Y2MnVO6 (P21/c)

The starting structure is that of Y2CrMnO6 (P21/c), with Cr replaced by V.

Method
VASP relaxed the atoms and the lattice in PBE+U, with PBE PAW potentials (O, V_pv, Mn_pv, Y_sv), a 520 eV cutoff, Gaussian smearing of 0.05 eV, U = 3.25 eV on V d, U = 3.9 eV on Mn d and 5×4×3 k-points along the computed cell's own vectors. r2SCAN was run once at that geometry, with no U, from the same starting spins. The spins are collinear and spin–orbit coupling is left out, so no moment has an orbital part. An atom's moment is the part within a sphere round it, so the atoms' moments needn't add up to the cell's. In a test, such moments on V to Ni lay typically 0.2 to 0.4 μB from measured ordered moments. In a test, a search of spin orders like the one below ended with antiparallel spins for three in four known antiferromagnets, and with parallel ones for seven in eight ferromagnets.

Computing times, on virtual CPUs of a shared server
Method | k-points | Work | Runs | Total CPU time
PBE+U (VASP) | 5×4×3 | 1 cell of 20 atoms, relaxed | 5 | 4.8 h
r2SCAN (VASP) | 5×4×3 | 1 cell of 20 atoms, fixed geometry | 1 | 48 min
A total includes any relaxation, mostly from another method's geometry, and further runs for band edges, spin states, other properties or references, whose cells and meshes can differ.

A machine-learned potential finds that the relaxed structure, once disturbed, distorts and gains about 8 meV per atom or more. The PBE+U formation energy is against the pure elements, each relaxed by the same method but with no U on V or Mn. It includes the fitted corrections of Wang et al. (2021) that the Materials Project uses: −0.687 eV for each O, −1.700 eV for each V and −1.668 eV for each Mn. In a test on known compounds, such values lay typically 0.05 eV per atom from measured enthalpies, and over 0.18 in one case of ten. It doesn't show whether the crystal is stable against other compounds.

Results
Property | Method and value
Net spin moment of the 20-atom cell | PBE+U gives 12.00 μB, r2SCAN gives 12.00 μB
Formation energy | PBE+U gives −3.160 eV/atom
Volume | PBE+U gives 11.68 Å³ per atom

In PBE+U the state given has parallel spins, and a gap at the computed k-points. Its spins started with sizes of 3 μB on V and 5 μB on Mn. The crystal was first relaxed from a start with parallel spins, and two other patterns of signs were then tried at that geometry. The first state is the one given. The nearest other had antiparallel spins that cancel, and lay 17 meV per atom of Mn or V above it. An order that wasn't tried may lie lower. The relaxation kept the symmetry of the atoms and their starting spins. Any distortions of under 0.02 Å were then averaged out.

Structure
The crystal is monoclinic (P21/c). Its 20-atom cell in POSCAR format:
Y2MnVO6
1.0
5.3527 0 0.004
0 5.7992 0
-5.2983 0 7.5187
O V Mn Y
12 2 2 4
Direct
0.26 0.32 0.0622
0.74 0.82 0.4378
0.74 0.68 0.9378
0.26 0.18 0.5622
0.6379 0.1852 0.9441
0.3621 0.6852 0.5559
0.3621 0.8148 0.0559
0.6379 0.3148 0.4441
0.8726 0.4555 0.2536
0.1274 0.9555 0.2464
0.1274 0.5445 0.7464
0.8726 0.0445 0.7536
0.5 0.5 0
0.5 0 0.5
0 0 0
0 0.5 0.5
0.7288 0.0765 0.2485
0.2712 0.5765 0.2515
0.2712 0.9235 0.7515
0.7288 0.4235 0.7485

Spin moments in μB, in the same order of atoms:
PBE+U: 0.04 0.04 0.04 0.04 −0.01 −0.01 −0.01 −0.01 −0.03 −0.03 −0.03 −0.03 1.84 1.84 3.92 3.92 0.01 0.01 0.01 0.01
r2SCAN: 0.05 0.05 0.05 0.05 0.02 0.02 0.02 0.02 −0.01 −0.01 −0.01 −0.01 1.75 1.75 3.84 3.84 0.02 0.02 0.02 0.02